LiMgZrAu (F-43m)

The starting structure is a calculated one from the Alexandria database (agm001373192).

Method
r2SCAN: meta-GGA DFT (VASP), gave the structure
G0W0@PBEsol: many-body GW (VASP), at the r2SCAN geometry

Computing times, on virtual CPUs of a shared Intel Xeon server
Method | k-points | One run
r2SCAN (VASP) | 8×8×8 | not given
revTPSS (VASP) | 8×8×8 | not given
SCAN+rVV10 (VASP) | 8×8×8 | not given
HSE06 (Quantum ESPRESSO) | 5×5×5 | 7.6 min on 6 CPUs
r2SCANh (VASP) | 5×5×5 | not given
G0W0@PBEsol (VASP) | 6×6×6 | not given
evGW0@PBEsol (VASP) | 4×4×4 | not given
One run is the wall time to compute the 4-atom cell from scratch, at fixed geometry with those k-points, plus any analysis of its bands, orbitals and charges, which differs between methods.

The G0W0@PBEsol gap is rough, as its basis and k-mesh aren't fully converged. A mobility here is the drift mobility that phonons alone allow, with no impurities, defects or alloy disorder; a Hall mobility can be 0.6 to 2 times that. It is from the Boltzmann equation at the r2SCAN geometry, with bands fitted to a separate HSE06 run and spin–orbit coupling added. The phonons and couplings are PBEsol's, as the program for them takes no meta-GGA. The phonons are adjusted to match the speeds of sound and zone-centre vibrations of r2SCAN (VASP), and PBEsol's permittivity is lowered by a rule tuned to measured ones. In tests with r2SCAN the mobility was 0.7 to 1.2 times the highest measured one for the purest crystals (Si, Ge, GaAs and InP). Across 33 crystals this ratio was typically 1.3, as it was with PBEsol, and between 0.8 and 5 in four cases out of five. A change of under about 10% can be numerical.

Structure
The crystal is cubic (F-43m). Its primitive cell in fractional coordinates:
a, b, c = 4.649, 4.649, 4.649 Å; α, β, γ = 60°, 60°, 60°
Li 0 0 0
Mg 0.75 0.75 0.75
Zr 0.25 0.25 0.25
Au 0.5 0.5 0.5

Stability
At 0 K, r2SCAN finds no imaginary vibration at the zone centre.

Properties
Band gap (eV): r2SCAN gives 0.49, G0W0@PBEsol gives 0.62
Formation energy (eV/atom): r2SCAN gives −0.446
Volume per atom (Å³): r2SCAN gives 17.77
Electron mobility at 300 K (mean over directions), in cm²/(V s): r2SCAN gives 273

In r2SCAN the gap is direct; the valence edge is mainly Au p and Mg p; the conduction edge is mainly Zr d and Au d. The self-consistent evGW0@PBEsol in the program VASP gives a band gap of 0.63 eV. SCAN+rVV10 in the program VASP disagrees on the formation energy, giving −0.608 eV/atom. All-electron PBEsol+SOC in the program Elk disagrees on the band gap, giving 0.20 eV.